Relaxed structures: PdPt

Films of PdPt with (100) faces were cut to different thicknesses. Each has the bulk's composition, and bare surfaces. Indices refer to the conventional cell of the ordered crystal (P4/nmm). On the cubic axes of the simpler crystal in which Pt and Pd aren't told apart, (100) is of the type {110}. The in-plane lattice was held at the bulk's, and all atoms relaxed.

PdPt (P4/nmm), relaxed in LDA (VASP):
{"group": "P4/nmm", "origin": 2, "cell": {"a": 2.744, "c": 15.428}, "sites": [["Pd", "2c", 0.25, 0.25, 0.0615], ["Pd", "2c", 0.25, 0.25, 0.8154], ["Pt", "2c", 0.25, 0.25, 0.3093], ["Pt", "2c", 0.25, 0.25, 0.5636]]}

The (100) surface of PdPt (P4/nmm), 4.1 Å film, relaxed in LDA (VASP):
12
Lattice="2.7436 0 0 0 15.4275 0 0 0 15.7437" pbc="T T F"
Pt 1.372 1.885 6.549
Pt 1.372 5.766 6.6
Pd 1.372 9.681 6.608
Pd 1.372 13.527 6.562
Pt 0 3.802 7.872
Pd 0 7.733 7.872
Pd 0 11.627 7.872
Pt 0 15.403 7.872
Pt 1.372 5.766 9.144
Pd 1.372 9.681 9.136
Pt 1.372 1.885 9.195
Pd 1.372 13.527 9.182

The (100) surface of PdPt (P4/nmm), 5.5 Å film, relaxed in LDA (VASP):
16
Lattice="2.7436 0 0 0 15.4275 0 0 0 17.1155" pbc="T T F"
Pt 1.372 1.861 6.638
Pt 1.372 5.838 6.603
Pd 1.372 9.689 6.569
Pd 1.372 13.443 6.592
Pt 0 3.851 7.702
Pd 0 7.763 7.806
Pt 0 15.371 7.801
Pd 0 11.562 7.852
Pt 1.372 5.842 9.314
Pd 1.372 9.65 9.264
Pd 1.372 13.45 9.31
Pt 1.372 1.935 9.414
Pt 0 3.924 10.478
Pd 0 7.77 10.524
Pd 0 11.524 10.547
Pt 0 15.374 10.512

The (100) surface of PdPt (P4/nmm), 6.9 Å film, relaxed in LDA (VASP):
20
Lattice="2.7436 0 0 0 15.4275 0 0 0 18.4873" pbc="T T F"
Pd 1.372 13.438 6.548
Pt 1.372 1.868 6.646
Pd 1.372 9.703 6.612
Pt 1.372 5.844 6.665
Pt 0 3.853 7.77
Pd 0 7.796 7.83
Pd 0 11.592 7.843
Pt 0 15.327 7.78
Pt 1.372 1.887 9.244
Pt 1.372 5.806 9.244
Pd 1.372 9.687 9.244
Pd 1.372 13.483 9.244
Pd 0 11.592 10.644
Pt 0 3.853 10.717
Pd 0 7.796 10.657
Pt 0 15.327 10.708
Pt 1.372 1.868 11.842
Pt 1.372 5.844 11.822
Pd 1.372 9.703 11.875
Pd 1.372 13.438 11.94

The (100) surface of PdPt (P4/nmm), 8.2 Å film, relaxed in LDA (VASP):
24
Lattice="2.7436 0 0 0 15.4275 0 0 0 19.8591" pbc="T T F"
Pt 1.372 1.828 6.6
Pt 1.372 5.806 6.62
Pd 1.372 9.711 6.591
Pd 1.372 13.481 6.593
Pt 0 3.816 7.734
Pd 0 7.77 7.781
Pd 0 11.59 7.856
Pt 0 15.363 7.864
Pt 1.372 5.819 9.241
Pd 1.372 9.663 9.237
Pt 1.372 1.917 9.292
Pd 1.372 13.455 9.29
Pt 0 3.868 10.567
Pd 0 7.758 10.569
Pd 0 11.55 10.622
Pt 0 15.394 10.618
Pt 1.372 5.85 11.995
Pd 1.372 9.623 12.004
Pt 1.372 1.97 12.125
Pd 1.372 13.443 12.078
Pt 0 15.407 13.239
Pt 0 3.957 13.259
Pd 0 7.732 13.266
Pd 0 11.502 13.268
